Mn3CrCoGe3 (P6322)

This crystal was derived from Mn3Fe2Ge3 (P63/mcm) by replacing 50% of the Fe by Co in an ordered pattern, then replacing Fe by Cr.

Method
The geometry is from PBEsol (VASP, 500 eV cutoff) under symmetry constraints. Values from the machine-learned potential MACE-MPA-0 follow a separate relaxation.

Computing times, on virtual CPUs of a shared Intel Xeon server
Method | k-points | One run
PBEsol (VASP) | 6×6×7 | not given
MACE-MPA-0 | n/a | under 1 s on 1 CPU
PBEsol+DMFT (w2dynamics) | 8×6×6 | 13 min on 16 CPUs
One run is the wall time to compute the 16-atom cell from scratch, at fixed geometry with those k-points, plus any analysis of its bands, orbitals and charges, which differs between methods. DMFT's k-points and times are for primitive cells, which can have fewer atoms, and one run covers its bands and all the iterations of its loop.

The formation energy's elemental references include antiferromagnetic fcc Mn. The density of states is a broadened average over interpolated bands, and can be 20% or more from the value at the Fermi level itself. The spins were started parallel, and another order may lie lower.

Properties
Property | PBEsol | MACE-MPA-0
Formation energy (eV/atom) | −0.086 | −0.110
Spin moment per atom (μB) | 1.35 | n/a
Volume per atom (Å³) | 12.88 | 13.54
Bulk modulus (GPa) | n/a | 113
Density of states within 0.4 eV of E_F (states/eV per atom) | 0.82 | n/a

It has no band gap in PBEsol, and the states at the Fermi level are mainly Mn d and Cr d. Dynamical mean-field theory (PBEsol+DMFT in w2dynamics; U = 7.3 eV and J = 0.88 eV on Co d; U = 4.5 eV and J = 0.7 eV on Cr d; U = 6 eV and J = 0.76 eV on Mn d) describes the paramagnet at 600 K. Such results depend on U and J. The paramagnet is a bad metal, in which d electrons of Mn scatter too strongly to form quasiparticles, so it has no mass enhancement. It has unscreened d moments of up to 2.8 μB.

Stability
At 0 K, MACE-MPA-0 finds no imaginary vibration in a supercell of 32 atoms.

Structure
The crystal is hexagonal (P6322). Its primitive cell in POSCAR format:
Mn3CrCoGe3
1.0
7.0095 0 0
-3.5048 6.0704 0
0 0 4.8421
Mn Co Cr Ge
6 2 2 6
Direct
0.2417 0 0.25
0.7583 0 0.75
0.2417 0.2417 0.75
0.7583 0.7583 0.25
0 0.2417 0.25
0 0.7583 0.75
0.3333 0.6667 0
0.6667 0.3333 0.5
0.6667 0.3333 0
0.3333 0.6667 0.5
0.6047 0 0.25
0.3953 0 0.75
0.6047 0.6047 0.75
0.3953 0.3953 0.25
0 0.6047 0.25
0 0.3953 0.75